Relaxed structures: Zr5TiZn4

Films of Zr5TiZn4 with (110) faces were cut to different thicknesses. Each has the bulk's composition, and bare surfaces. The in-plane lattice was held at the bulk's, and all atoms relaxed.

Zr5TiZn4 (P4/mmm), relaxed in PBEsol:
{"group": "P4/mmm", "cell": {"a": 3.265, "c": 17.102}, "sites": [["Ti", "1d", 0.5, 0.5, 0.5], ["Zn", "2h", 0.5, 0.5, 0.0975], ["Zn", "2h", 0.5, 0.5, 0.2939], ["Zr", "1a", 0, 0, 0], ["Zr", "2g", 0, 0, 0.1958], ["Zr", "2g", 0, 0, 0.393]]}

Zr5TiZn4 (P4/mmm), relaxed in r2SCAN+rVV10:
{"group": "P4/mmm", "cell": {"a": 3.285, "c": 17.267}, "sites": [["Ti", "1d", 0.5, 0.5, 0.5], ["Zn", "2h", 0.5, 0.5, 0.097], ["Zn", "2h", 0.5, 0.5, 0.2924], ["Zr", "1a", 0, 0, 0], ["Zr", "2g", 0, 0, 0.1948], ["Zr", "2g", 0, 0, 0.3916]]}

The (110) surface of Zr5TiZn4 (P4/mmm), 4.6 Å film, relaxed in r2SCAN:
20
Lattice="17.3376 0 0 0 4.6591 0 0 0 15.3088" pbc="T T F"
Zr 0 2.33 6.341
Zr 3.27 2.33 6.372
Zr 14.068 2.33 6.372
Zr 6.697 2.33 6.535
Zr 10.641 2.33 6.535
Zn 1.624 0 6.624
Zn 4.967 0 6.591
Zn 12.371 0 6.591
Zn 15.714 0 6.624
Ti 8.669 0 6.882
Ti 8.669 2.33 8.426
Zn 1.624 2.33 8.685
Zn 4.967 2.33 8.718
Zn 12.371 2.33 8.718
Zn 15.714 2.33 8.685
Zr 6.697 0 8.773
Zr 10.641 0 8.773
Zr 3.27 0 8.937
Zr 14.068 0 8.937
Zr 0 0 8.968

The (110) surface of Zr5TiZn4 (P4/mmm), 4.6 Å film, relaxed in PBEsol:
20
Lattice="17.1025 0 0 0 4.6172 0 0 0 15.3088" pbc="T T F"
Zr 0 2.309 6.332
Zr 3.222 2.309 6.417
Zr 13.88 2.309 6.417
Zr 6.63 2.309 6.539
Zr 10.472 2.309 6.539
Zn 1.572 0 6.622
Zn 4.922 0 6.596
Zn 12.181 0 6.596
Zn 15.531 0 6.622
Ti 8.551 0 6.887
Ti 8.551 2.309 8.421
Zn 1.572 2.309 8.687
Zn 4.922 2.309 8.712
Zn 12.181 2.309 8.712
Zn 15.531 2.309 8.687
Zr 6.63 0 8.77
Zr 10.472 0 8.77
Zr 3.222 0 8.891
Zr 13.88 0 8.891
Zr 0 0 8.977

The (110) surface of Zr5TiZn4 (P4/mmm), 6.9 Å film, relaxed in r2SCAN:
30
Lattice="17.3376 0 0 0 4.6591 0 0 0 17.6176" pbc="T T F"
Zn 1.628 0 6.401
Zn 4.98 0 6.406
Zn 12.358 0 6.406
Zn 15.709 0 6.401
Zr 0 2.33 6.416
Zr 3.278 2.33 6.567
Zr 6.703 2.33 6.646
Zr 10.635 2.33 6.646
Zr 14.059 2.33 6.567
Ti 8.669 0 7.056
Zr 0 0 8.809
Zr 3.27 0 8.809
Zr 6.551 0 8.809
Zr 10.787 0 8.809
Zr 14.068 0 8.809
Zn 1.572 2.33 8.809
Zn 4.949 2.33 8.809
Ti 8.669 2.33 8.809
Zn 12.388 2.33 8.809
Zn 15.766 2.33 8.809
Ti 8.669 0 10.562
Zr 6.703 2.33 10.971
Zr 10.635 2.33 10.971
Zr 3.278 2.33 11.051
Zr 14.059 2.33 11.051
Zn 1.628 0 11.217
Zn 4.98 0 11.212
Zn 12.358 0 11.212
Zn 15.709 0 11.217
Zr 0 2.33 11.202

The (110) surface of Zr5TiZn4 (P4/mmm), 6.9 Å film, relaxed in PBEsol:
30
Lattice="17.1025 0 0 0 4.6172 0 0 0 17.6176" pbc="T T F"
Zn 1.618 0 6.399
Zn 15.485 0 6.399
Zr 0 2.309 6.437
Zn 4.988 0 6.458
Zn 12.114 0 6.458
Zr 6.762 2.309 6.554
Zr 10.341 2.309 6.554
Zr 3.264 2.309 6.674
Zr 13.838 2.309 6.674
Ti 8.551 0 7.013
Zr 0 0 8.809
Zr 3.248 0 8.809
Zr 6.509 0 8.809
Zr 10.593 0 8.809
Zr 13.855 0 8.809
Zn 1.527 2.309 8.809
Zn 5.033 2.309 8.809
Ti 8.551 2.309 8.809
Zn 12.069 2.309 8.809
Zn 15.576 2.309 8.809
Ti 8.551 0 10.604
Zr 3.264 2.309 10.944
Zr 13.838 2.309 10.944
Zr 6.762 2.309 11.064
Zr 10.341 2.309 11.064
Zn 1.618 0 11.219
Zn 4.988 0 11.159
Zn 12.114 0 11.159
Zn 15.485 0 11.219
Zr 0 2.309 11.18

The (110) surface of Zr5TiZn4 (P4/mmm), 9.2 Å film, relaxed in r2SCAN:
40
Lattice="17.3376 0 0 0 4.6591 0 0 0 19.9264" pbc="T T F"
Zr 0 2.33 6.426
Zr 6.663 2.33 6.43
Zr 10.675 2.33 6.43
Zn 1.674 0 6.49
Zn 5.055 0 6.533
Zn 12.282 0 6.533
Zn 15.664 0 6.49
Zr 3.338 2.33 6.46
Zr 14 2.33 6.46
Ti 8.669 0 6.718
Ti 8.669 2.33 8.426
Zr 0 0 8.813
Zr 3.392 0 8.837
Zr 6.893 0 8.812
Zr 10.444 0 8.812
Zr 13.946 0 8.837
Zn 1.68 2.33 8.758
Zn 5.144 2.33 8.77
Zn 12.194 2.33 8.77
Zn 15.657 2.33 8.758
Zr 0 2.33 11.113
Zr 3.392 2.33 11.09
Zr 6.893 2.33 11.115
Zr 10.444 2.33 11.115
Zr 13.946 2.33 11.09
Zn 1.68 0 11.168
Zn 5.144 0 11.157
Zn 12.194 0 11.157
Zn 15.657 0 11.168
Ti 8.669 0 11.501
Ti 8.669 2.33 13.209
Zn 1.674 2.33 13.436
Zn 5.055 2.33 13.393
Zn 12.282 2.33 13.393
Zn 15.664 2.33 13.436
Zr 0 0 13.501
Zr 3.338 0 13.466
Zr 6.663 0 13.496
Zr 10.675 0 13.496
Zr 14 0 13.466

The (110) surface of Zr5TiZn4 (P4/mmm), 9.2 Å film, relaxed in PBEsol:
40
Lattice="17.1025 0 0 0 4.6172 0 0 0 19.9264" pbc="T T F"
Zr 6.675 2.309 6.404
Zr 10.427 2.309 6.404
Zn 1.67 0 6.52
Zn 15.432 0 6.52
Zr 0 2.309 6.46
Zn 5.035 0 6.576
Zn 12.068 0 6.576
Zr 3.32 2.309 6.568
Zr 13.783 2.309 6.568
Ti 8.551 0 6.758
Ti 8.551 2.309 8.472
Zn 5.142 2.309 8.739
Zn 11.96 2.309 8.739
Zr 0 0 8.814
Zr 6.802 0 8.831
Zr 10.3 0 8.831
Zn 1.648 2.309 8.782
Zn 15.455 2.309 8.782
Zr 3.371 0 8.881
Zr 13.731 0 8.881
Zr 3.371 2.309 11.045
Zr 13.731 2.309 11.045
Zn 1.648 0 11.145
Zn 15.455 0 11.145
Zr 0 2.309 11.112
Zr 6.802 2.309 11.095
Zr 10.3 2.309 11.095
Zn 5.142 0 11.187
Zn 11.96 0 11.187
Ti 8.551 0 11.454
Ti 8.551 2.309 13.168
Zr 3.32 0 13.358
Zr 13.783 0 13.358
Zn 1.67 2.309 13.407
Zn 5.035 2.309 13.351
Zn 12.068 2.309 13.351
Zn 15.432 2.309 13.407
Zr 0 0 13.466
Zr 6.675 0 13.522
Zr 10.427 0 13.522

The (110) surface of Zr5TiZn4 (P4/mmm), 9.2 Å film, relaxed in r2SCAN+rVV10:
40
Lattice="17.2622 0 0 0 4.6458 0 0 0 19.9264" pbc="T T F"
Zr 0 2.323 6.42
Zr 6.655 2.323 6.409
Zr 10.607 2.323 6.409
Zn 1.672 0 6.511
Zn 15.591 0 6.511
Zr 3.33 2.323 6.473
Zr 13.932 2.323 6.473
Zn 5.045 0 6.554
Zn 12.218 0 6.554
Ti 8.631 0 6.722
Ti 8.631 2.323 8.431
Zr 0 0 8.818
Zr 6.866 0 8.819
Zr 10.396 0 8.819
Zn 1.67 2.323 8.754
Zn 5.14 2.323 8.755
Zn 12.122 2.323 8.755
Zn 15.593 2.323 8.754
Zr 3.383 0 8.851
Zr 13.879 0 8.851
Zr 0 2.323 11.109
Zr 3.383 2.323 11.075
Zr 6.866 2.323 11.108
Zr 10.396 2.323 11.108
Zr 13.879 2.323 11.075
Zn 1.67 0 11.172
Zn 5.14 0 11.171
Zn 12.122 0 11.171
Zn 15.593 0 11.172
Ti 8.631 0 11.495
Ti 8.631 2.323 13.205
Zn 1.672 2.323 13.416
Zn 5.045 2.323 13.372
Zn 12.218 2.323 13.372
Zn 15.591 2.323 13.416
Zr 0 0 13.507
Zr 3.33 0 13.453
Zr 6.655 0 13.517
Zr 10.607 0 13.517
Zr 13.932 0 13.453
